Relaxed structures: Ga2CO

In Ga2CO, one O atom in 7 was replaced by N or F. All runs used one cell of 28 atoms, in which the atoms and the lattice relaxed.

N substituting for O in Ga2CO (R3m), 1 in 7, relaxed in PBEsol:
{"group": "R3", "cell": {"a": 8.653, "c": 15.857}, "sites": [["C", "3a", 0, 0, 0.5561], ["C", "9b", 0.0478, 0.8085, 0.2232], ["C", "9b", 0.143, 0.4291, 0.5556], ["Ga", "3a", 0, 0, 0.4344], ["Ga", "3a", 0, 0, 0.9249], ["Ga", "9b", 0.0455, 0.8179, 0.1009], ["Ga", "9b", 0.0483, 0.8097, 0.5866], ["Ga", "9b", 0.1428, 0.4285, 0.9204], ["Ga", "9b", 0.145, 0.4289, 0.4345], ["N", "3a", 0, 0, 0.0512], ["O", "9b", 0.0481, 0.8122, 0.72], ["O", "9b", 0.1429, 0.4309, 0.0532]]}

F substituting for O in Ga2CO (R3m), 1 in 7, relaxed in PBEsol:
{"group": "R3", "cell": {"a": 8.803, "c": 15.777}, "sites": [["C", "3a", 0, 0, 0.558], ["C", "9b", 0.0481, 0.8098, 0.2251], ["C", "9b", 0.1421, 0.4281, 0.5568], ["F", "3a", 0, 0, 0.0539], ["Ga", "3a", 0, 0, 0.4354], ["Ga", "3a", 0, 0, 0.9106], ["Ga", "9b", 0.0491, 0.8112, 0.5862], ["Ga", "9b", 0.0523, 0.7903, 0.1044], ["Ga", "9b", 0.1378, 0.4278, 0.434], ["Ga", "9b", 0.1435, 0.4286, 0.9176], ["O", "9b", 0.0436, 0.8076, 0.7199], ["O", "9b", 0.1464, 0.4312, 0.0533]]}
